Computed properties of CsInW2O8 (P-3m1)

This crystal was built from RbInW2O8 (P-3m1) by replacing Rb by Cs.

How was it computed?
Our DFT code relaxed the cell in r2SCAN, with our DFT code's soft PAW datasets, plane waves to 500 eV, Gaussian smearing of 0.02 eV. That geometry also served for G0W0@r2SCAN (VASP).

Computing times, on virtual CPUs of a shared AMD EPYC server
Method | k-points | One run
r2SCAN (our DFT code) | 5×5×4 | 33 s on 1 CPU
r2SCAN (our DFT code, second run) | 5×5×4 | 18 s on 1 CPU
Hartree-Fock (VASP) | 3×3×2 | not given
HSE06 (VASP) | 3×3×2 | not given
G0W0@r2SCAN (VASP) | 3×3×2 | not given
evGW0@r2SCAN (VASP) | 2×2×2 | not given
G0W0+BSE (VASP) | 4×4×3 | not given
One run is the wall time to compute the 12-atom cell from scratch, at fixed geometry with those k-points, plus any analysis of its bands, orbitals and charges, which differs between methods. The time of a method with +BSE in its name includes its semilocal bands and screening, but not the run whose gap it borrows.

The G0W0@r2SCAN gap is rough, as its basis and k-mesh aren't fully converged. Spin-orbit coupling is left out of the properties listed below, though the crystal holds W.

What does the calculation predict?
Band gap (eV): r2SCAN gives 5.30, G0W0@r2SCAN gives 6.92
Formation energy (eV/atom): r2SCAN gives −2.261
Volume per atom (Å³): r2SCAN gives 20.40
Mean static permittivity: r2SCAN gives 5.6

In r2SCAN the valence edge is mainly O p. The self-consistent evGW0@r2SCAN in the program VASP gives a band gap of 7.08 eV. Hartree-Fock typically makes a semiconductor's gap 5.9 eV too wide. Hartree-Fock in the program VASP disagrees on the band gap, giving 14.08 eV. The machine-learned potential PET-OMat-S disagrees on the volume per atom, giving 22.11 Å³. mBJ in the program VASP has no result, as it failed a test of convergence. HLE17 in the program VASP has no result, as it failed a test of convergence. Excitons were added by the Bethe-Salpeter equation (G0W0+BSE, in VASP), on PBEsol bands moved rigidly to the gap of G0W0@r2SCAN. In tests, such excitons' binding energies lay up to 35% above those of published calculations. The ions are held still. In a polar crystal their screening weakens the real binding, at times severalfold if it is well under 1 eV. The equation's k-mesh and limited bands can put its refractive index 5% off, or 10% near the absorption edge. Too narrow a borrowed gap puts the excitons too low by as much, and an index too high. In G0W0+BSE, the lowest direct exciton's binding energy is 2.43 eV, the lowest bright exciton's energy is 5.13 eV and the mean refractive index at 589 nm is 1.73. The binding energy counts from the smallest direct gap, and that exciton is dark or weak.

What is known of its stability?
At 0 K, r2SCAN finds it unstable, with imaginary vibration at the zone centre (down to 36i cm⁻¹).

Where are the atoms?
The crystal is trigonal (P-3m1). Its primitive cell in extended XYZ format, in Å:
12
Lattice="5.8996 0 0 -2.9498 5.1092 0 0 0 8.1215" pbc="T T T"
O 0 3.406 0.498
O 2.95 1.703 7.623
O -1.473 4.256 2.785
O 4.423 0.853 5.336
O 0 1.705 2.785
O 2.95 3.404 5.336
O 1.473 4.256 2.785
O 1.477 0.853 5.336
Cs 0 0 0
In 0 0 4.061
W 0 3.406 2.236
W 2.95 1.703 5.886